Relaxed structures: Zr4RhCu

Superlattices of Zr4RhCu and Zr4RhAg were built with (100) interfaces. Each has n planes of Cu and then n of Ag, and n was varied. Indices refer to the conventional cell of the ordered crystal (Cmmm). On the tetragonal axes of the simpler crystal in which Cu and Rh aren't told apart, (100) is of the type {110}. Each stands free: its atoms and lattice relaxed, so the two kinds of layer share one in-plane lattice. The two pure crystals are given unstrained, in the same structure.

Zr8Rh2CuAg (Pmmm), 1 + 1 superlattice, relaxed in PBEsol (GPAW):
{"group": "Pmmm", "cell": {"a": 4.628, "b": 4.633, "c": 10.701}, "sites": [["Ag", "1g", 0, 0.5, 0.5], ["Cu", "1f", 0.5, 0.5, 0], ["Rh", "1a", 0, 0, 0], ["Rh", "1d", 0.5, 0, 0.5], ["Zr", "2q", 0, 0, 0.3404], ["Zr", "2r", 0, 0.5, 0.1512], ["Zr", "2s", 0.5, 0, 0.1517], ["Zr", "2t", 0.5, 0.5, 0.3406]]}

Zr8Rh2CuAg (Pmma), 2 + 2 superlattice, relaxed in PBEsol (GPAW):
{"group": "Pmma", "cell": {"a": 10.679, "b": 4.643, "c": 9.255}, "sites": [["Ag", "2f", 0.25, 0.5, 0.8766], ["Cu", "2f", 0.25, 0.5, 0.3739], ["Rh", "2e", 0.25, 0, 0.1236], ["Rh", "2e", 0.25, 0, 0.6265], ["Zr", "4i", 0.0921, 0, 0.8742], ["Zr", "4i", 0.0971, 0, 0.3757], ["Zr", "4j", 0.0943, 0.5, 0.1306], ["Zr", "4j", 0.0959, 0.5, 0.6198]]}

Zr4RhAg (Cmmm), relaxed in PBEsol (GPAW):
{"group": "Cmmm", "cell": {"a": 4.676, "b": 10.723, "c": 4.672}, "sites": [["Ag", "2c", 0, 0.5, 0.5], ["Rh", "2a", 0, 0, 0], ["Zr", "4i", 0, 0.3429, 0], ["Zr", "4j", 0, 0.1566, 0.5]]}
